Relaxed structures: Ti2N

Biaxial strain was applied to Ti2N in the (100) plane. Positive strain is tensile. The atoms and the rest of the lattice relaxed, so that the only stress is the imposed one.

Ti2N (I41/amd), -2% biaxial strain in the (100) plane, relaxed in PBEsol (VASP):
{"group": "Imma", "cell": {"a": 4.026, "b": 4.158, "c": 8.599}, "sites": [["N", "4e", 0, 0.25, 0.8752], ["Ti", "4e", 0, 0.25, 0.109], ["Ti", "4e", 0, 0.25, 0.641]]}

Ti2N (I41/amd), +1% biaxial strain in the (100) plane, relaxed in PBEsol (VASP):
{"group": "Imma", "cell": {"a": 4.088, "b": 4.149, "c": 8.862}, "sites": [["N", "4e", 0, 0.25, 0.875], ["Ti", "4e", 0, 0.25, 0.1052], ["Ti", "4e", 0, 0.25, 0.6446]]}

Ti2N (I41/amd), +2% biaxial strain in the (100) plane, relaxed in PBEsol (VASP):
{"group": "Imma", "cell": {"a": 4.07, "b": 4.19, "c": 8.95}, "sites": [["N", "4e", 0, 0.25, 0.8749], ["Ti", "4e", 0, 0.25, 0.104], ["Ti", "4e", 0, 0.25, 0.6456]]}

Ti2N (I41/amd), +2% biaxial strain in the (100) plane, other dimensions held, relaxed in PBEsol (VASP):
{"group": "Imma", "cell": {"a": 4.108, "b": 4.19, "c": 8.95}, "sites": [["N", "4e", 0, 0.25, 0.875], ["Ti", "4e", 0, 0.25, 0.1039], ["Ti", "4e", 0, 0.25, 0.6458]]}
